Relaxed structures: HfTe5

Sheets with different numbers of (010) layers were taken from layered HfTe5, stacked as in the bulk. Each sheet stands free in vacuum, and its atoms and in-plane lattice relaxed.

HfTe5 (Cmcm), relaxed in PBE+D3(BJ) (GPAW):
{"group": "Cmcm", "cell": {"a": 3.956, "b": 14.26, "c": 13.49}, "sites": [["Hf", "4c", 0, 0.3172, 0.25], ["Te", "4c", 0, 0.3388, 0.75], ["Te", "8f", 0, 0.0675, 0.6464], ["Te", "8f", 0, 0.2077, 0.0658]]}

A sheet of HfTe5 (Cmcm), 1 layer, relaxed in PBE+D3(BJ) (GPAW):
12
Lattice="13.5698 0 0 0 3.9774 0 0 0 18.2052" pbc="T T F"
Te 2.003 0 6.493
Te 4.782 0 6.493
Te 10.177 1.989 7.836
Hf 3.392 1.989 8.144
Te 7.684 0 8.508
Te 12.671 0 8.508
Te 0.899 1.989 9.698
Te 5.886 1.989 9.698
Hf 10.177 0 10.061
Te 3.392 0 10.369
Te 8.788 1.989 11.713
Te 11.567 1.989 11.713

A sheet of HfTe5 (Cmcm), 2 layers, relaxed in PBE+D3(BJ) (GPAW):
24
Lattice="13.5341 0 0 0 3.9581 0 0 0 25.3355" pbc="T T F"
Te 1.989 0 6.471
Te 4.778 0 6.471
Te 10.151 1.979 7.82
Hf 3.384 1.979 8.118
Te 7.666 0 8.49
Te 12.635 0 8.49
Te 0.896 1.979 9.684
Te 5.871 1.979 9.684
Hf 10.151 0 10.059
Te 3.384 0 10.351
Te 8.75 1.979 11.699
Te 11.551 1.979 11.699
Te 1.983 1.979 13.637
Te 4.784 1.979 13.637
Te 10.151 0 14.985
Hf 3.384 0 15.277
Te 7.663 1.979 15.651
Te 12.638 1.979 15.651
Te 0.899 0 16.845
Te 5.868 0 16.845
Hf 10.151 1.979 17.218
Te 3.384 1.979 17.515
Te 8.756 0 18.865
Te 11.545 0 18.865
